Crystal record: Hf5ZrO2 (C2)

Hf5ZrO2 was modelled from Zr3O (R-3c) by replacing 83.3% of the Zr by Hf in an ordered pattern.

Method
We optimised the atoms and lattice with plane-wave r2SCAN in VASP, keeping the symmetry. For comparison we relaxed it with PBEsol (VASP) and the machine-learned potential MACE-MPA-0.

Computing times, on virtual CPUs of a shared Intel Xeon server
Method | k-points | One run
r2SCAN (VASP) | 8×8×8 | not given
r2SCAN (GPAW) | 8×8×8 | 17 min on 8 CPUs
PBEsol (VASP) | 8×8×8 | not given
MACE-MPA-0 | n/a | under 1 s on 1 CPU
One run is the wall time to compute the 8-atom cell from scratch, at fixed geometry with those k-points, plus any analysis of its bands, orbitals and charges, which differs between methods.

The density of states is a broadened average over interpolated bands, and can be 20% or more from the value at the Fermi level itself.

Structure
The crystal is monoclinic (C2). Its primitive cell in POSCAR format:
Hf5ZrO2
1.0
2.7967 1.5955 5.1043
-2.7845 1.6076 5.0939
0.0166 -3.2197 5.1043
O Hf Zr
2 5 1
Direct
0.4992 0.502 0.4959
0.0041 0.998 0.0008
0.0895 0.4109 0.7486
0.9093 0.5907 0.2506
0.7514 0.0891 0.4105
0.2494 0.9093 0.5907
0.4115 0.75 0.0885
0.5857 0.25 0.9143

Properties
Property | Method and value
Formation energy (eV/atom) | r2SCAN gives −1.520, PBEsol gives −1.473, MACE-MPA-0 gives −1.438
Volume per atom (Å³) | r2SCAN gives 17.16, PBEsol gives 16.79, MACE-MPA-0 gives 17.31
Bulk modulus (GPa) | MACE-MPA-0 gives 171
Density of states within 0.4 eV of E_F (states/eV per atom) | r2SCAN gives 0.41, PBEsol gives 0.48

It has no band gap in r2SCAN, and the states at the Fermi level are mainly Hf d.

Stability
At 0 K, MACE-MPA-0 finds no imaginary vibration in a supercell of 64 atoms.